Relaxed structures: Nb5Pd4As4

The outermost plane of Pd on both faces of a (110) film of Nb5Pd4As4 was replaced by Ni, Pt or Au. The film has 13 atoms in its cell. They relaxed, at the in-plane lattice that an earlier step gave it.

A (110) film of Nb5Pd4As4, about 7 Å thick, relaxed in PBEsol:
13
Lattice="3.765 0 0 -1.8825 7.3871 0 0 0 20.1409" pbc="T T F"
Pd 1.883 5.108 6.705
As 0 6.123 7.707
Pd 0 3.497 7.843
Nb 0 0.523 8.119
As 1.883 2.316 8.717
Nb 1.883 5.029 9.536
Nb 1.883 0 10.07
Nb 0 2.358 10.605
As 0 5.071 11.424
Nb 1.883 6.864 12.022
Pd 1.883 3.89 12.298
As 1.883 1.264 12.434
Pd 0 2.279 13.436

A (110) film of Nb5Pd4As4, about 7 Å thick, relaxed in r2SCAN:
13
Lattice="3.765 0 0 -1.8825 7.3871 0 0 0 20.1409" pbc="T T F"
Pd 1.883 5.117 6.631
As 0 6.119 7.678
Pd 0 3.492 7.788
Nb 0 0.527 8.105
As 1.883 2.328 8.709
Nb 1.883 5.027 9.53
Nb 1.883 0 10.07
Nb 0 2.36 10.611
As 0 5.059 11.432
Nb 1.883 6.86 12.036
Pd 1.883 3.895 12.353
As 1.883 1.268 12.463
Pd 0 2.27 13.51

A (110) film of Nb5Pd4As4, about 7 Å thick, with Ni for the outermost Pd, relaxed in PBEsol:
13
Lattice="3.765 0 0 -1.8825 7.3871 0 0 0 19.7313" pbc="T T F"
Ni 1.883 5.161 6.884
As 0 6.166 7.411
Pd 0 3.564 7.618
Nb 0 0.528 7.877
As 1.883 2.318 8.453
Nb 1.883 5.034 9.38
Nb 1.883 0 9.866
Nb 0 2.353 10.351
As 0 5.069 11.278
Nb 1.883 6.86 11.854
Pd 1.883 3.823 12.114
As 1.883 1.221 12.32
Ni 0 2.226 12.848

A (110) film of Nb5Pd4As4, about 7 Å thick, with Ni for the outermost Pd, relaxed in r2SCAN:
13
Lattice="3.765 0 0 -1.8825 7.3871 0 0 0 19.7313" pbc="T T F"
Ni 1.883 5.168 6.86
As 0 6.179 7.36
Pd 0 3.565 7.559
Nb 0 0.537 7.864
As 1.883 2.332 8.442
Nb 1.883 5.028 9.374
Nb 1.883 0 9.866
Nb 0 2.359 10.357
As 0 5.055 11.289
Nb 1.883 6.85 11.867
Pd 1.883 3.822 12.172
As 1.883 1.208 12.371
Ni 0 2.219 12.871

A (110) film of Nb5Pd4As4, about 7 Å thick, with Pt for the outermost Pd, relaxed in PBEsol:
13
Lattice="3.765 0 0 -1.8825 7.3871 0 0 0 19.7313" pbc="T T F"
Pt 1.883 5.102 6.67
As 0 6.327 7.341
Pd 0 3.412 7.518
Nb 0 0.593 7.879
As 1.883 2.338 8.566
Nb 1.883 4.998 9.331
Nb 1.883 0 9.866
Nb 0 2.389 10.4
As 0 5.049 11.165
Nb 1.883 6.795 11.852
Pd 1.883 3.975 12.213
As 1.883 1.061 12.39
Pt 0 2.285 13.062

A (110) film of Nb5Pd4As4, about 7 Å thick, with Pt for the outermost Pd, relaxed in r2SCAN:
13
Lattice="3.765 0 0 -1.8825 7.3871 0 0 0 19.7313" pbc="T T F"
Pt 1.883 5.11 6.639
As 0 6.354 7.274
Pd 0 3.39 7.442
Nb 0 0.601 7.863
As 1.883 2.352 8.568
Nb 1.883 4.991 9.321
Nb 1.883 0 9.866
Nb 0 2.396 10.41
As 0 5.035 11.163
Nb 1.883 6.787 11.868
Pd 1.883 3.997 12.289
As 1.883 1.033 12.458
Pt 0 2.278 13.092

A (110) film of Nb5Pd4As4, about 7 Å thick, with Au for the outermost Pd, relaxed in PBEsol:
13
Lattice="3.765 0 0 -1.8825 7.3871 0 0 0 19.7313" pbc="T T F"
Au 1.883 1.659 6.057
As 0 5.972 7.529
Pd 0 3.49 7.582
Nb 0 0.475 7.776
As 1.883 2.357 8.632
Nb 1.883 5.013 9.316
Nb 1.883 0 9.866
Nb 0 2.374 10.415
As 0 5.03 11.1
Nb 1.883 6.912 11.955
Pd 1.883 3.897 12.149
As 1.883 1.415 12.202
Au 0 5.728 13.674

A (110) film of Nb5Pd4As4, about 7 Å thick, with Au for the outermost Pd, relaxed in r2SCAN:
13
Lattice="3.765 0 0 -1.8825 7.3871 0 0 0 19.7313" pbc="T T F"
Au 1.883 1.616 5.948
Pd 0 3.481 7.524
As 0 5.972 7.499
Nb 0 0.482 7.742
As 1.883 2.367 8.622
Nb 1.883 5.016 9.302
Nb 1.883 0 9.866
Nb 0 2.371 10.429
As 0 5.02 11.109
Nb 1.883 6.905 11.989
As 1.883 1.415 12.233
Pd 1.883 3.906 12.207
Au 0 5.771 13.783
